Computed properties of SiGeS2Se2 (P-3m1)

This crystal was modelled from SnGeS2Se2 (P-3m1; itself made from SnSe2 by substitution) by replacing Sn by Si.

Structure relaxed by rVV10 in our DFT code. Also run on that structure: TASK (VASP). Relaxed separately: r2SCAN+rVV10 (VASP) and LDA (GPAW).

Computing times, on virtual CPUs of a shared AMD EPYC server
Method | k-points | One run
rVV10 (our DFT code) | 11×11×3 | 23 s on 1 CPU
LDA (GPAW) | 11×11×3 | not given
r2SCAN+rVV10 (VASP) | 11×11×3 | not given
TASK (VASP) | 11×11×3 | not given
RPA@r2SCAN (VASP) | n/a | not given
One run is the wall time to compute the 6-atom cell from scratch, at fixed geometry with those k-points, plus any analysis of its bands, orbitals and charges, which differs between methods. The RPA's time for a cell covers about twenty starts of its program, on the primitive cell and several k-meshes, which count as one run.

The formation energy's elemental references include the S8 molecule. TASK is a meta-GGA for band gaps, whose exchange depends strongly on the kinetic energy density, with LDA correlation. The density of states is a broadened average over interpolated bands, and can be 20% or more from the value at the Fermi level itself. The geometry comes from the rVV10 functional, which tends to make lattice constants too large, by up to about 3%.

The crystal is trigonal, P-3m1 (No. 164), with a = 3.494 Å, c = 12.096 Å. Its sites are S 2d (2/3, 1/3, 0.1072); Ge 1b (0, 0, 1/2); Se 2d (1/3, 2/3, 0.3686); Si 1a (0, 0, 0).

At 0 K, rVV10 finds no imaginary vibration at the zone centre. The RPA's numerical error is about 5 meV per atom in a crystal with a clear gap and 15 in one without, or at times three times that, so it doesn't resolve smaller differences. In RPA@r2SCAN (VASP), at the rVV10 geometry and so with some strain energy, this crystal's formation energy from the elements is −0.375 eV/atom.

Property | rVV10 | r2SCAN+rVV10 | TASK | LDA
Band gap (eV) | 0.00 | 0.00 | 0.17 | 0.00
Formation energy (eV/atom) | −0.287 | −0.387 | n/a | n/a
Volume per atom (Å³) | 21.32 | 20.66 | n/a | 19.61
Bulk modulus (GPa) | 39 | 41 | n/a | n/a
Density of states at E_F (states/eV per atom) | 0.23 | 0.13 | n/a | 0.20
Shear modulus (GPa) | 17 | 23 | n/a | n/a
Highest phonon at Γ (cm⁻¹) | 494 | 528 | n/a | n/a

It has no band gap in rVV10, and the states at the Fermi level are mainly Se p. Local-orbital vdW-DF2 in the program SIESTA disagrees on the volume per atom, giving 23.32 Å³.